Relaxed structures: HfV2P

One point defect at a time was put into HfV2P: P vacancy; V vacancy; B interstitial. The perfect cell has 24 atoms. Its lattice was held, and the atoms relaxed.

A neutral P vacancy in HfV2P (Cmcm), 24-atom cell, relaxed in r2SCAN:
{"group": "Amm2", "cell": {"a": 7.429, "b": 10.056, "c": 9.535}, "sites": [["Hf", "2a", 0, 0, 0.3735], ["Hf", "2b", 0.5, 0, 0.2939], ["Hf", "4d", 0, 0.1661, 0.8705], ["Hf", "4e", 0.5, 0.1709, 0.7982], ["P", "2a", 0, 0, 0.088], ["P", "4d", 0, 0.1652, 0.588], ["P", "4e", 0.5, 0.1685, 0.0811], ["V", "4c", 0.2054, 0, 0.6727], ["V", "4c", 0.3036, 0, 0.9885], ["V", "8f", 0.1981, 0.1667, 0.1752], ["V", "8f", 0.3055, 0.163, 0.4921]]}

A neutral P vacancy in HfV2P (Cmcm), 24-atom cell, relaxed in PBEsol:
{"group": "Amm2", "cell": {"a": 7.369, "b": 9.994, "c": 9.469}, "sites": [["Hf", "2a", 0, 0, 0.374], ["Hf", "2b", 0.5, 0, 0.2943], ["Hf", "4d", 0, 0.1659, 0.8707], ["Hf", "4e", 0.5, 0.1702, 0.7976], ["P", "2a", 0, 0, 0.0883], ["P", "4d", 0, 0.1659, 0.5878], ["P", "4e", 0.5, 0.1682, 0.081], ["V", "4c", 0.2048, 0, 0.6725], ["V", "4c", 0.3039, 0, 0.9875], ["V", "8f", 0.1979, 0.1668, 0.1767], ["V", "8f", 0.3057, 0.1632, 0.4912]]}

A neutral V vacancy in HfV2P (Cmcm), 24-atom cell, relaxed in r2SCAN:
23
Lattice="5.0278 -4.7675 0 -5.0278 -4.7675 0 0 0 -7.4294" pbc="T T T"
V 0.033 -6.242 -7.048
V 3.319 -6.242 -7.048
Hf 0.006 -9.142 -5.602
P 1.676 -7.096 -5.555
P -1.734 -7.042 -5.612
Hf -1.682 -4.375 -5.602
Hf 1.676 -4.374 -5.579
P 0.058 -2.274 -5.612
V -0.013 -6.265 -4.106
V 3.365 -6.265 -4.106
V -3.352 -6.263 -4.038
V -3.352 -3.304 -3.322
V -0.002 -3.305 -3.333
V 3.354 -3.305 -3.333
P 0.001 -7.213 -1.864
Hf -1.666 -5.166 -1.86
Hf 1.676 -5.147 -1.859
P -1.677 -2.445 -1.864
Hf -0.01 -0.398 -1.86
P 1.676 -2.471 -1.793
V -0.031 -3.305 -0.367
V 3.383 -3.305 -0.367
V -3.352 -3.232 -0.379

A neutral V vacancy in HfV2P (Cmcm), 24-atom cell, relaxed in PBEsol:
23
Lattice="4.9969 -4.7347 0 -4.9969 -4.7347 0 0 0 -7.369" pbc="T T T"
V 0.033 -6.191 -6.99
V 3.298 -6.191 -6.99
Hf 0.004 -9.07 -5.551
P -1.729 -6.987 -5.57
Hf -1.669 -4.335 -5.551
P 0.063 -2.252 -5.57
P 1.666 -7.043 -5.507
Hf 1.666 -4.341 -5.538
V -0.017 -6.208 -4.075
V 3.349 -6.208 -4.075
V -3.331 -6.202 -4.004
V -3.331 -3.293 -3.294
V -0.002 -3.292 -3.306
V 3.333 -3.292 -3.306
P 0.001 -7.168 -1.849
Hf -1.658 -5.134 -1.839
Hf 1.666 -5.116 -1.846
P 1.666 -2.456 -1.785
P -1.666 -2.433 -1.849
Hf -0.008 -0.4 -1.839
V -0.027 -3.296 -0.367
V 3.358 -3.296 -0.367
V -3.331 -3.227 -0.375

A neutral B interstitial in HfV2P (Cmcm), 24-atom cell, relaxed in r2SCAN:
{"group": "C2/m", "cell": {"a": 9.535, "b": 10.056, "c": 7.429, "beta": 90.0}, "sites": [["B", "2b", 0, 0.5, 0], ["Hf", "4i", 0.0464, 0.5, 0.711], ["Hf", "8j", 0.0406, 0.1663, 0.7527], ["P", "4i", 0.2466, 0.5, 0.2555], ["P", "8j", 0.2421, 0.1684, 0.2459], ["V", "4i", 0.1516, 0, 0.4463], ["V", "4i", 0.1562, 0, 0.0512], ["V", "8j", 0.1486, 0.3441, 0.0512], ["V", "8j", 0.1593, 0.3311, 0.4468]]}

A neutral B interstitial in HfV2P (Cmcm), 24-atom cell, relaxed in PBEsol:
{"group": "C2/m", "cell": {"a": 9.469, "b": 9.994, "c": 7.369, "beta": 90.0}, "sites": [["B", "2b", 0, 0.5, 0], ["Hf", "4i", 0.0473, 0.5, 0.7105], ["Hf", "8j", 0.0412, 0.1665, 0.7531], ["P", "4i", 0.2462, 0.5, 0.2559], ["P", "8j", 0.2418, 0.1682, 0.2459], ["V", "4i", 0.15, 0, 0.4457], ["V", "4i", 0.1547, 0, 0.0512], ["V", "8j", 0.1481, 0.3436, 0.0519], ["V", "8j", 0.1584, 0.3308, 0.4468]]}
